Relaxed structures: CuTi2S4

The amount of Cl in CuTi2S4 was varied, by putting it in place of one S atom in cells of 28 and 14 atoms. In each cell the atoms and the lattice relaxed.

CuTi2S4 (Fd-3m), relaxed in PBE (VASP):
{"group": "Fd-3m", "origin": 2, "cell": {"a": 10.019}, "sites": [["Cu", "8b", 0.125, 0.125, 0.625], ["S", "32e", 0.0049, 0.0049, 0.2451], ["Ti", "16c", 0, 0, 0]]}

CuTi2S4 (Fd-3m), relaxed in vdW-DF (SIESTA):
{"group": "Fd-3m", "origin": 2, "cell": {"a": 10.234}, "sites": [["Cu", "8a", 0.125, 0.125, 0.125], ["S", "32e", 0.0065, 0.0065, 0.7435], ["Ti", "16d", 0, 0, 0.5]]}

Cl substituting for S in CuTi2S4 (Fd-3m), 6.25% Cl, relaxed in PBE (VASP):
28
Lattice="0.0222 5.0017 -5.0017 0 5.0403 5.0403 10.0458 0.0221 -0.0221" pbc="T T T"
S 1.261 3.772 -3.772
S 6.36 3.795 -3.795
Ti 8.874 3.798 -3.798
Ti 1.233 6.2 -3.761
S 3.716 6.321 -3.681
Cu 2.607 2.475 -2.475
Cu 7.617 7.451 -2.411
Ti 6.374 3.737 -1.433
S 6.34 1.331 -1.331
Ti 8.809 1.283 -1.283
S 8.767 3.74 -1.323
S 1.329 6.323 -1.283
S 3.716 8.722 -1.281
S 1.216 1.204 -1.204
Ti 3.778 6.248 -1.208
S 6.24 6.212 -1.171
Ti 1.233 8.801 -1.16
S 3.877 3.799 -1.148
Cu 4.964 0.067 -0.067
Cu 10.038 5.068 -0.027
S 8.828 1.239 1.178
Cl 6.237 3.848 1.193
S 3.877 6.188 1.241
S 1.21 3.704 1.336
Ti 3.527 3.723 1.317
S 8.767 6.364 1.3
Ti 6.374 6.473 1.303
S 8.828 3.862 3.802

Cl substituting for S in CuTi2S4 (Fd-3m), 6.25% Cl, relaxed in vdW-DF (SIESTA):
28
Lattice="0.0241 5.1113 -5.1113 0 5.147 5.147 10.2625 0.024 -0.024" pbc="T T T"
S 1.274 3.874 -3.874
S 6.505 3.861 -3.861
Ti 9.072 3.882 -3.882
Ti 1.272 6.339 -3.838
S 3.788 6.479 -3.747
Cu 2.662 2.53 -2.53
Cu 7.798 7.596 -2.449
Ti 6.495 3.823 -1.468
S 6.495 1.379 -1.379
S 8.93 3.806 -1.369
Ti 9.006 1.311 -1.311
S 1.373 6.473 -1.326
S 3.788 8.894 -1.332
S 1.229 1.212 -1.212
S 3.97 3.899 -1.162
S 6.356 6.331 -1.184
Ti 3.858 6.384 -1.237
Ti 1.272 8.985 -1.192
Cu 5.068 0.076 -0.076
Cu 10.247 5.18 -0.033
S 9.04 1.248 1.185
Cl 6.366 3.938 1.209
S 3.97 6.309 1.248
Ti 3.605 3.81 1.337
S 8.93 6.516 1.341
Ti 6.495 6.615 1.324
S 1.262 3.776 1.371
S 9.04 3.962 3.899

Cl substituting for S in CuTi2S4 (Fd-3m), 12.5% Cl, relaxed in PBE (VASP):
14
Lattice="-5.0549 0 5.0549 -5.013 -0.0419 -5.013 5.013 -5.013 -0.042" pbc="T T T"
S -1.18 -3.874 -3.839
Cl -3.805 -1.25 -3.805
Cu -2.375 -2.68 -2.375
S 1.3 -3.715 -1.34
S -6.353 -1.342 -1.298
S -3.839 -3.874 -1.18
S -1.18 -1.216 -1.18
Cu -0.087 -4.968 -0.087
S -1.34 -3.715 1.3
Ti -3.759 -3.648 1.296
S -3.797 -1.258 1.258
Ti -1.407 -1.296 1.296
Ti -3.759 -1.296 3.648
Ti -1.287 -3.768 3.768

Cl substituting for S in CuTi2S4 (Fd-3m), 12.5% Cl, relaxed in r2SCAN (GPAW):
14
Lattice="-5.0326 0 5.0326 -4.9986 -0.034 -4.9986 4.9985 -4.9986 -0.034" pbc="T T T"
S -1.18 -3.853 -3.821
Cl -3.791 -1.242 -3.791
Cu -2.375 -2.658 -2.375
S 1.297 -3.704 -1.329
S -6.327 -1.331 -1.295
S -3.821 -3.853 -1.18
S -1.18 -1.211 -1.18
Cu -0.078 -4.955 -0.078
S -1.329 -3.704 1.297
Ti -3.744 -3.637 1.289
S -3.78 -1.253 1.253
Ti -1.395 -1.289 1.289
Ti -3.744 -1.289 3.637
Ti -1.274 -3.759 3.759

Cl substituting for S in CuTi2S4 (Fd-3m), 12.5% Cl, relaxed in vdW-DF (SIESTA):
14
Lattice="-5.1628 0 5.1628 -5.122 -0.0408 -5.122 5.122 -5.122 -0.0408" pbc="T T T"
S -1.191 -3.972 -3.937
Cl -3.9 -1.263 -3.9
Cu -2.414 -2.748 -2.414
S 1.347 -3.778 -1.385
S -6.507 -1.388 -1.344
S -3.937 -3.972 -1.191
S -1.191 -1.226 -1.191
Cu -0.094 -5.069 -0.094
S -1.385 -3.778 1.347
Ti -3.842 -3.721 1.321
S -3.865 -1.297 1.297
Ti -1.441 -1.321 1.321
Ti -3.842 -1.321 3.721
Ti -1.306 -3.857 3.857
